Relaxed structures: Si2GeSn

In Si2GeSn, every Si atom was replaced by Nb, Ta or Pb. Each began in the structure of Si2GeSn, and the atoms and the lattice relaxed within its symmetry.

Nb2GeSn (P-6m2), unstable to distortion according to a learned potential, relaxed in PBE (VASP):
{"group": "P-6m2", "cell": {"a": 3.242, "c": 8.364}, "sites": [["Ge", "1a", 0, 0, 0], ["Nb", "2h", "1/3", "2/3", 0.2273], ["Sn", "1b", 0, 0, 0.5]]}

Pb2GeSn (P3m1), relaxed in PBE (VASP):
{"group": "P3m1", "cell": {"a": 4.673, "c": 7.773}, "sites": [["Ge", "1a", 0, 0, 0.9319], ["Pb", "1b", "1/3", "2/3", 0.0452], ["Pb", "1b", "1/3", "2/3", 0.4387], ["Sn", "1a", 0, 0, 0.5841]]}

Pb2GeSn (P3m1), relaxed in PBEsol (GPAW):
{"group": "P3m1", "cell": {"a": 4.569, "c": 7.601}, "sites": [["Ge", "1a", 0, 0, 0.9331], ["Pb", "1b", "1/3", "2/3", 0.0457], ["Pb", "1b", "1/3", "2/3", 0.4377], ["Sn", "1a", 0, 0, 0.5835]]}
